GdPt2GeSi (P4/nmm)

The starting structure is that of DyPt2Si2 (P4/nmm), with Dy replaced by Gd, and the Si on one of its sites replaced by Ge.

Method
VASP relaxed the atoms and the lattice in PBE+U, with PBE PAW potentials (Si, Ge_d, Gd, Pt), a 520 eV cutoff, Gaussian smearing of 0.1 eV, U = 6 eV on Gd f and 6×6×3 k-points along the computed cell's own vectors. The spins are collinear and spin–orbit coupling is left out, so no moment has an orbital part. An atom's moment is the part within a sphere round it, so the atoms' moments needn't add up to the cell's. In a test, a search of spin orders like the one below ended with antiparallel spins for three in four known antiferromagnets, and with parallel ones for seven in eight ferromagnets.

Computing times, on virtual CPUs of a shared server
Method | k-points | Work | Runs | Total CPU time
PBE+U (VASP) | 6×6×3 | 1 cell of 10 atoms, relaxed | 8 | 21 h
A total includes any relaxation, mostly from another method's geometry, and further runs for band edges, spin states, other properties or references, whose cells and meshes can differ.

The PBE+U formation energy is against the pure elements, each relaxed by the same method, and has no fitted corrections. In a test on known compounds, such values lay typically 0.05 eV per atom from measured enthalpies, and over 0.18 in one case of ten. It doesn't show whether the crystal is stable against other compounds.

Results
Net spin moment of the 10-atom cell: PBE+U gives 14.53 μB
Formation energy: PBE+U gives −0.981 eV/atom
Volume: PBE+U gives 18.38 Å³ per atom

In PBE+U the state given has parallel spins, and no gap or one of under 0.1 eV. Its spins started with sizes of 7 μB on Gd. The crystal was first relaxed from a start with parallel spins, and two other patterns of signs were then tried at that geometry. The first state is the one given. The nearest other had antiparallel spins that cancel, and lay 2 meV per atom of Gd above it. So small a difference leaves the true order open. The relaxation kept the symmetry of the atoms and their starting spins. Any distortions of under 0.02 Å were then averaged out.

Structure
The crystal is tetragonal (P4/nmm). Its 10-atom cell in extended XYZ format, in Å:
10
Lattice="4.2729 0 0 0 4.2729 0 0 0 10.0655" pbc="T T T"
Si 0 2.136 8.803
Si 2.136 0 1.263
Ge 0 0 5.033
Ge 2.136 2.136 5.033
Gd 0 2.136 2.482
Gd 2.136 0 7.583
Pt 0 0 0
Pt 2.136 2.136 0
Pt 0 2.136 6.442
Pt 2.136 0 3.624

Spin moments in μB, in the same order of atoms:
PBE+U: 0.00 0.00 0.00 0.00 6.92 6.92 0.01 0.01 0.00 0.00